Relaxed structures: Sn3Ge7

In Sn3Ge7, every Sn atom was replaced by Si or Pb. Each began in the structure of Sn3Ge7, and the atoms and the lattice relaxed within its symmetry.

Si3Ge7 (R3m), relaxed in PBEsol (VASP):
{"group": "R3m", "cell": {"a": 3.954, "c": 48.396}, "sites": [["Ge", "3a", 0, 0, 0.2003], ["Ge", "3a", 0, 0, 0.349], ["Ge", "3a", 0, 0, 0.3998], ["Ge", "3a", 0, 0, 0.5993], ["Ge", "3a", 0, 0, 0.7504], ["Ge", "3a", 0, 0, 0.8012], ["Ge", "3a", 0, 0, 0.9501], ["Si", "3a", 0, 0, 0.1506], ["Si", "3a", 0, 0, 0.5498], ["Si", "3a", 0, 0, 0.9996]]}

Pb3Ge7 (R3m), held on the lattice of Sn3Ge7, relaxed in PBEsol (VASP):
{"group": "R3m", "cell": {"a": 4.204, "c": 51.528}, "sites": [["Ge", "3a", 0, 0, 0.1987], ["Ge", "3a", 0, 0, 0.3544], ["Ge", "3a", 0, 0, 0.4011], ["Ge", "3a", 0, 0, 0.6034], ["Ge", "3a", 0, 0, 0.7477], ["Ge", "3a", 0, 0, 0.7944], ["Ge", "3a", 0, 0, 0.9498], ["Pb", "3a", 0, 0, 0.0016], ["Pb", "3a", 0, 0, 0.1474], ["Pb", "3a", 0, 0, 0.5516]]}
